Relaxed structures: MgSc3Zn

The outermost plane of Sc on both faces of a (010) film of MgSc3Zn was replaced by Li, Y or Lu. The film has 10 atoms in its cell. They relaxed, at the in-plane lattice that an earlier step gave it.

A (010) film of MgSc3Zn, about 10 Å thick ({001} on the underlying tetragonal axes), relaxed in PBEsol:
10
Lattice="4.6766 0 0 0 4.6835 0 0 0 20.3184" pbc="T T F"
Sc 1.169 0 6.659
Sc 3.507 2.342 6.66
Mg 3.507 0 8.381
Zn 1.169 2.342 8.389
Sc 1.169 0 10.16
Sc 3.507 2.342 10.159
Zn 3.507 0 11.93
Mg 1.169 2.342 11.937
Sc 1.169 0 13.659
Sc 3.507 2.342 13.659

A (010) film of MgSc3Zn, about 10 Å thick ({001} on the underlying tetragonal axes), with Li for the outermost Sc, relaxed in PBEsol:
10
Lattice="4.6766 0 0 0 4.6835 0 0 0 20.0005" pbc="T T F"
Li 1.169 0 6.543
Li 3.507 2.342 6.546
Mg 3.507 0 8.08
Zn 1.169 2.342 8.287
Sc 1.169 0 10.001
Sc 3.507 2.342 10
Zn 3.507 0 11.713
Mg 1.169 2.342 11.92
Li 1.169 0 13.455
Li 3.507 2.342 13.458

A (010) film of MgSc3Zn, about 10 Å thick ({001} on the underlying tetragonal axes), with Y for the outermost Sc, relaxed in PBEsol:
10
Lattice="4.6766 0 0 0 4.6835 0 0 0 20.0005" pbc="T T F"
Y 1.169 0 6.239
Y 3.507 2.342 6.241
Mg 3.507 0 8.243
Zn 1.169 2.342 8.311
Sc 1.169 0 10.001
Sc 3.507 2.342 10
Zn 3.507 0 11.689
Mg 1.169 2.342 11.758
Y 1.169 0 13.759
Y 3.507 2.342 13.761

A (010) film of MgSc3Zn, about 10 Å thick ({001} on the underlying tetragonal axes), with Lu for the outermost Sc, relaxed in PBEsol:
10
Lattice="4.6766 0 0 0 4.6835 0 0 0 20.0005" pbc="T T F"
Lu 1.169 0 6.305
Lu 3.507 2.342 6.306
Mg 3.507 0 8.244
Zn 1.169 2.342 8.283
Sc 1.169 0 10.001
Sc 3.507 2.342 10
Zn 3.507 0 11.718
Mg 1.169 2.342 11.757
Lu 1.169 0 13.695
Lu 3.507 2.342 13.695
